Hexagonal Eu3CrC3 from first principles

The starting structure is that of Sr3CrN3 (P63/m), with Sr replaced by Eu, and N replaced by C.

VASP relaxed the atoms and the lattice in PBE+U, with PBE PAW potentials (C, Cr_pv, Eu), a 520 eV cutoff, Gaussian smearing of 0.1 eV, U = 6 eV on Eu f and 4×4×5 k-points along the computed cell's own vectors. The spins are collinear and spin–orbit coupling is left out, so no moment has an orbital part. An atom's moment is the part within a sphere round it, so the atoms' moments needn't add up to the cell's. In a test, such moments on V to Ni lay typically 0.2 to 0.4 μB from measured ordered moments. In a test, a search of spin orders like the one below ended with antiparallel spins for three in four known antiferromagnets, and with parallel ones for seven in eight ferromagnets.

Computing times, on virtual CPUs of a shared server
Method | k-points | Work | Runs | Total CPU time
PBE+U (VASP) | 4×4×5 | 1 cell of 14 atoms, relaxed | 14 | 30 h
A total includes any relaxation, mostly from another method's geometry, and further runs for band edges, spin states, other properties or references, whose cells and meshes can differ.

The PBE+U formation energy is against the pure elements, each relaxed by the same method, and has no fitted corrections. In a test on known compounds, such values lay typically 0.05 eV per atom from measured enthalpies, and over 0.18 in one case of ten.

The crystal is hexagonal (P63/m). Its 14-atom cell in fractional coordinates:
a, b, c = 7.868, 7.868, 5.332 Å; α, β, γ = 90°, 90°, 120°
C 0.5796 0.7026 0.25
C 0.877 0.5796 0.75
C 0.7026 0.123 0.75
C 0.2974 0.877 0.25
C 0.123 0.4204 0.25
C 0.4204 0.2974 0.75
Cr 0.6667 0.3333 0.75
Cr 0.3333 0.6667 0.25
Eu 0.6327 0.7213 0.75
Eu 0.9114 0.6327 0.25
Eu 0.7213 0.0886 0.25
Eu 0.2787 0.9114 0.75
Eu 0.0886 0.3674 0.75
Eu 0.3674 0.2787 0.25

Spin moments in μB, in the same order of atoms:
PBE+U: −0.19 −0.19 −0.19 −0.19 −0.19 −0.19 0.90 0.90 6.64 6.64 6.64 6.64 6.64 6.64

Property | Method and value
Net spin moment of the 14-atom cell | PBE+U gives 42.29 μB
Formation energy | PBE+U gives 0.310 eV/atom
Volume | PBE+U gives 20.42 Å³ per atom

In PBE+U the state given has parallel spins, and no gap or one of under 0.1 eV. Its spins started with sizes of 3 μB on Cr and 7 μB on Eu. The crystal was first relaxed from a start with the spin of Eu opposed to those of the 3d metals, and two other patterns of signs were then tried at that geometry. The lower lay 23 meV per atom of Cr or Eu below the first state, so it was relaxed in its turn and is the one given. The first had antiparallel spins that don't cancel, with a net moment of 39.33 μB for this cell. An order that wasn't tried may lie lower. The relaxation kept the symmetry of the atoms and their starting spins. Any distortions of under 0.02 Å were then averaged out.

As the formation energy is positive, the crystal is unstable against its elements in this method.